Relaxed structures: NbPtSe4

Hydrostatic pressure was applied to NbPtSe4. The atoms and the lattice relaxed at each pressure.

NbPtSe4 (P2/m), unstable to distortion according to a learned potential, relaxed in PBE+D3(BJ) (GPAW):
{"group": "P2/m", "cell": {"a": 5.646, "b": 3.624, "c": 6.24, "beta": 90.77}, "sites": [["Nb", "1f", 0, 0.5, 0.5], ["Pt", "1a", 0, 0, 0], ["Se", "2m", 0.2744, 0, 0.6744], ["Se", "2n", 0.2587, 0.5, 0.1649]]}

NbPtSe4 (P2/m), at 2 GPa, relaxed in PBE+D3(BJ) (GPAW):
{"group": "P2/m", "cell": {"a": 5.502, "b": 3.599, "c": 6.194, "beta": 90.84}, "sites": [["Nb", "1f", 0, 0.5, 0.5], ["Pt", "1a", 0, 0, 0], ["Se", "2m", 0.283, 0, 0.6733], ["Se", "2n", 0.2658, 0.5, 0.1653]]}

NbPtSe4 (P2/m), at 4 GPa, relaxed in PBE+D3(BJ) (GPAW):
{"group": "P2/m", "cell": {"a": 5.428, "b": 3.576, "c": 6.13, "beta": 90.97}, "sites": [["Nb", "1f", 0, 0.5, 0.5], ["Pt", "1a", 0, 0, 0], ["Se", "2m", 0.2892, 0, 0.6722], ["Se", "2n", 0.2709, 0.5, 0.1654]]}

NbPtSe4 (P2/m), at 6 GPa, relaxed in PBE+D3(BJ) (GPAW):
{"group": "P2/m", "cell": {"a": 5.388, "b": 3.556, "c": 6.048, "beta": 91.21}, "sites": [["Nb", "1f", 0, 0.5, 0.5], ["Pt", "1a", 0, 0, 0], ["Se", "2m", 0.2948, 0, 0.6707], ["Se", "2n", 0.2752, 0.5, 0.1653]]}
